CaMgTl2Br5Cl (P1)

This crystal was derived from SrMgTl2Cl6 (R-3) by replacing Sr by Ca, then replacing 83.3% of the Cl by Br in an ordered pattern.

How was it computed?
The geometry is from PBEsol (our DFT code, 420 eV cutoff). Single-point runs followed with G0W0@PBEsol (VASP). Values from the machine-learned potential MACE-MPA-0 follow a separate relaxation.

Computing times, on virtual CPUs of a shared AMD EPYC server
Method | k-points | One run
PBEsol (our DFT code) | 5×5×5 | 1.8 min on 1 CPU
r2SCAN (our DFT code) | 5×5×5 | 89 s on 1 CPU
HSE06 (our DFT code) | 3×3×3 | 43 s on 2 CPUs
DSH (our DFT code) | 3×3×3 | 63 s on 2 CPUs
G0W0@PBEsol (VASP) | 2×2×2 | not given
evGW@r2SCAN (VASP) | 2×2×2 | not given
MACE-MPA-0 | n/a | under 1 s on 1 CPU
One run is the wall time to compute the 10-atom cell from scratch, at fixed geometry with those k-points, plus any analysis of its bands, orbitals and charges, which differs between methods. One run of DSH (our DFT code) leaves out the run for its permittivity.

The G0W0@PBEsol gap is rough, as its basis and k-mesh aren't fully converged. Spin-orbit coupling is left out of the properties listed below, though the crystal holds Tl. The formation energy's elemental references include the Br2 molecule.

Where are the atoms?
The crystal is triclinic (P1). Its primitive cell in POSCAR format:
CaMgTl2Br5Cl
1.0
3.8819 2.0174 5.9834
-3.7889 2.0322 5.9201
0.0589 -4.5171 6.1205
Mg Br Cl Ca Tl
1 5 1 1 2
Direct
0.497 0.4895 0.5065
0.2525 0.6552 0.8243
0.7482 0.3422 0.1767
0.807 0.2553 0.6794
0.191 0.7367 0.327
0.6649 0.8187 0.2877
0.3348 0.1867 0.7062
0.0118 0.005 0.993
0.2671 0.2687 0.2785
0.7258 0.7419 0.7207

What is known of its stability?
At 0 K, PBEsol finds a vibration that is very soft or unstable.

What does the calculation predict?
Property | PBEsol | G0W0@PBEsol | MACE-MPA-0
Band gap (eV) | 3.67 | 5.37 | n/a
Formation energy (eV/atom) | −1.527 | n/a | −1.587
Volume per atom (Å³) | 30.13 | n/a | 32.17
Bulk modulus (GPa) | 20 | n/a | n/a

In PBEsol the gap is indirect; the valence edge is mainly Br p; the conduction edge is mainly Tl p. evGW@r2SCAN tends to overestimate gaps. The self-consistent evGW@r2SCAN in the program VASP gives a band gap of 6.33 eV.